Relaxed structures: Sn2SiS4

A uniaxial stress strained Sn2SiS4 along [010]. Positive strain is tensile. Indices refer to the conventional cell of the ordered crystal (P21/c). The atoms and the rest of the lattice relaxed, so that the only stress is the imposed one.

Sn2SiS4 (P21/c), +1.5% uniaxial strain along [010], relaxed in rev-vdW-DF2 (VASP):
{"group": "P2_1/c", "cell": {"a": 8.176, "b": 8.373, "c": 11.128, "beta": 116.81}, "sites": [["S", "4e", 0.0627, 0.1321, 0.4107], ["S", "4e", 0.2434, 0.0334, 0.0999], ["S", "4e", 0.3034, 0.1173, 0.8041], ["S", "4e", 0.4501, 0.6807, 0.8962], ["Si", "4e", 0.2932, 0.2127, 0.9801], ["Sn", "4e", 0.0122, 0.7447, 0.8895], ["Sn", "4e", 0.4483, 0.6442, 0.1899]]}

Sn2SiS4 (P21/c), +3% uniaxial strain along [010], relaxed in rev-vdW-DF2 (VASP):
{"group": "P2_1/c", "cell": {"a": 8.151, "b": 8.496, "c": 11.095, "beta": 116.98}, "sites": [["S", "4e", 0.0624, 0.1317, 0.4087], ["S", "4e", 0.2418, 0.0369, 0.0988], ["S", "4e", 0.3049, 0.1184, 0.8041], ["S", "4e", 0.4494, 0.6809, 0.8953], ["Si", "4e", 0.2928, 0.2141, 0.9795], ["Sn", "4e", 0.0122, 0.7433, 0.8904], ["Sn", "4e", 0.4484, 0.6442, 0.1907]]}

Sn2SiS4 (P21/c), +4.5% uniaxial strain along [010], relaxed in rev-vdW-DF2 (VASP):
{"group": "P2_1/c", "cell": {"a": 8.129, "b": 8.62, "c": 11.063, "beta": 117.12}, "sites": [["S", "4e", 0.0626, 0.1313, 0.4073], ["S", "4e", 0.2405, 0.04, 0.0977], ["S", "4e", 0.3065, 0.1199, 0.8041], ["S", "4e", 0.4483, 0.6816, 0.8943], ["Si", "4e", 0.2927, 0.2154, 0.979], ["Sn", "4e", 0.0117, 0.7429, 0.8909], ["Sn", "4e", 0.4483, 0.644, 0.1913]]}

Sn2SiS4 (P21/c), +4.5% uniaxial strain along [010], other dimensions held, relaxed in rev-vdW-DF2 (VASP):
{"group": "P2_1/c", "cell": {"a": 8.21, "b": 8.62, "c": 11.161, "beta": 116.64}, "sites": [["S", "4e", 0.0658, 0.1317, 0.412], ["S", "4e", 0.2424, 0.0394, 0.0972], ["S", "4e", 0.3052, 0.1213, 0.8043], ["S", "4e", 0.4508, 0.6824, 0.8965], ["Si", "4e", 0.2934, 0.2155, 0.9791], ["Sn", "4e", 0.0069, 0.7438, 0.8905], ["Sn", "4e", 0.4512, 0.6459, 0.195]]}
